Monoclinic NaYC4 from first principles

This crystal was built from NaLuC4 (Cm; itself made from CaC2 by substitution) by replacing Lu by Y.

How was it computed?
The geometry is from PBEsol (VASP, 520 eV cutoff) under symmetry constraints. Values from the machine-learned potential PET-OMat-S follow a separate relaxation.

Computing times, on virtual CPUs of a shared server
Method | k-points | One run
PBEsol (VASP) | 7×7×4 | 53 s on 1 CPU
PET-OMat-S | n/a | under 1 s on 1 CPU
One run is the wall time to compute the 6-atom cell from scratch, at fixed geometry with those k-points, plus any analysis of its bands, orbitals and charges, which differs between methods.

The formation energy's elemental references include diamond-cubic C.

Where are the atoms?
data_NaYC4
_symmetry_space_group_name_H-M 'Cm'
_symmetry_Int_Tables_number 8
_cell_length_a 7.784
_cell_length_b 3.747
_cell_length_c 6.764
_cell_angle_alpha 90
_cell_angle_beta 107.46
_cell_angle_gamma 90
loop_
_atom_site_label
_atom_site_fract_x
_atom_site_fract_y
_atom_site_fract_z
C1 0.0909 0 0.5786
C2 0.9264 0 0.4761
C3 0.4234 0 0.0057
C4 0.5578 0 0.9385
Na1 0.2151 0 0.2421
Y1 0.7864 0 0.759

What does the calculation predict?
Property | PBEsol | PET-OMat-S
Band gap (eV) | 2.03 | n/a
Formation energy (eV/atom) | 0.305 | 0.150
Volume per atom (Å³) | 15.68 | 16.34

In PBEsol the gap is indirect; the valence edge is mainly C p; the conduction edge is mainly Y d and C p.

What is known of its stability?
At 0 K, PET-OMat-S finds it unstable against strain. In PBEsol it is unstable against its elements.